Relaxed structures: RhAl

In RhAl, every Rh atom was replaced by Co, Cu or Ru. Each began in the structure of RhAl, and the atoms and the lattice relaxed within its symmetry.

CuAl (Pm-3m), unstable to distortion according to a learned potential, relaxed in LDA (GPAW):
{"group": "Pm-3m", "cell": {"a": 2.926}, "sites": [["Al", "1a", 0, 0, 0], ["Cu", "1b", 0.5, 0.5, 0.5]]}

CuAl (Pm-3m), held on the lattice of RhAl, relaxed in LDA (GPAW):
{"group": "Pm-3m", "cell": {"a": 2.957}, "sites": [["Al", "1a", 0, 0, 0], ["Cu", "1b", 0.5, 0.5, 0.5]]}

CuAl (Pm-3m), held on the lattice of RhAl, relaxed in PBEsol (VASP):
{"group": "Pm-3m", "cell": {"a": 2.972}, "sites": [["Al", "1a", 0, 0, 0], ["Cu", "1b", 0.5, 0.5, 0.5]]}

CuAl (Pm-3m), held on the lattice of RhAl, relaxed in PBE (CP2K):
{"group": "Pm-3m", "cell": {"a": 3.005}, "sites": [["Al", "1a", 0, 0, 0], ["Cu", "1b", 0.5, 0.5, 0.5]]}
